Relaxed structures: La3RhPt2In3

One point defect at a time was put into La3RhPt2In3: In vacancy; In interstitial. The perfect cell has 27 atoms. Its lattice was held, and the atoms relaxed.

La3RhPt2In3 (P31m), relaxed in r2SCAN+rVV10:
{"group": "P31m", "cell": {"a": 7.739, "c": 4.072}, "sites": [["In", "3c", 0, 0.7576, 0.5003], ["La", "3c", 0, 0.4136, 0.9998], ["Pt", "2b", "1/3", "2/3", 0.4995], ["Rh", "1a", 0, 0, 0.0006]]}

A neutral In vacancy in La3RhPt2In3 (P31m), 27-atom cell, relaxed in r2SCAN:
26
Lattice="7.7822 0 4.0874 -3.8911 6.7396 4.0874 -3.8911 -6.7396 4.0874" pbc="T T T"
In -0.909 -1.604 2.086
In 1.843 -0.015 2.086
La -2.308 3.998 4.04
La -2.313 -3.99 4.108
La 1.608 -2.786 4.126
La 4.612 0.008 4.108
La -3.122 0.062 4.051
La 1.507 2.735 4.051
Rh -3.788 6.561 4.054
Rh 0.079 -0.136 4.185
Pt -3.874 -2.057 6.091
In -0.958 1.659 6.142
Pt -3.892 2.25 6.131
Pt 3.718 2.327 6.091
Pt -0.003 4.496 6.131
Pt -0.016 -4.507 6.172
Pt 3.911 -2.239 6.172
In -0.948 -1.695 6.179
In 1.942 -0.027 6.179
Rh -0.008 0.013 8.114
La 1.641 -2.842 8.199
La -3.269 0.026 8.179
La 1.612 2.844 8.179
In -0.969 -1.609 10.131
In 1.878 0.034 10.131
In -0.917 1.588 10.209

A neutral In vacancy in La3RhPt2In3 (P31m), 27-atom cell, relaxed in PBEsol:
26
Lattice="7.6743 0 4.0602 -3.8371 6.6461 4.0602 -3.8371 -6.6461 4.0602" pbc="T T T"
In -0.907 -1.607 2.065
In 1.845 -0.019 2.065
La -3.074 0.065 4.016
La 1.48 2.694 4.016
La -2.269 3.93 4.01
Rh -3.751 6.497 4.036
La -2.296 -3.943 4.091
La 1.581 -2.738 4.092
Rh 0.059 -0.101 4.128
La 4.562 0.017 4.091
Pt -3.814 -2.04 6.049
Pt 3.673 2.283 6.049
Pt -0.011 -4.447 6.128
Pt 3.857 -2.214 6.128
In -0.931 -1.672 6.129
In 1.913 -0.03 6.129
In -0.948 1.643 6.103
Pt -3.837 2.222 6.092
Pt -0.006 4.434 6.092
La -3.204 0.022 8.122
Rh -0.005 0.009 8.079
La 1.583 2.786 8.122
La 1.612 -2.792 8.153
In -0.965 -1.601 10.079
In 1.869 0.036 10.079
In -0.918 1.59 10.143

A neutral In vacancy in La3RhPt2In3 (P31m), 27-atom cell, relaxed in r2SCAN+rVV10:
26
Lattice="7.7392 0 4.0715 -3.8696 6.7024 4.0715 -3.8696 -6.7024 4.0715" pbc="T T T"
In -0.905 -1.604 2.077
In 1.842 -0.019 2.077
La -3.102 0.067 4.029
La 1.493 2.72 4.029
La -2.289 3.964 4.022
Rh -3.777 6.541 4.045
La -2.31 -3.972 4.099
La 1.601 -2.772 4.107
La 4.595 0.014 4.099
Rh 0.068 -0.118 4.158
Pt -0.013 -4.482 6.145
Pt 3.888 -2.229 6.145
Pt -3.853 -2.049 6.067
In -0.94 -1.685 6.15
In 1.929 -0.029 6.15
In -0.953 1.651 6.119
Pt -3.871 2.238 6.109
Pt 3.701 2.312 6.067
Pt -0.003 4.471 6.109
La -3.247 0.024 8.147
Rh -0.006 0.011 8.086
La 1.602 2.824 8.147
La 1.633 -2.828 8.173
In -0.964 -1.601 10.097
In 1.869 0.035 10.097
In -0.915 1.585 10.168
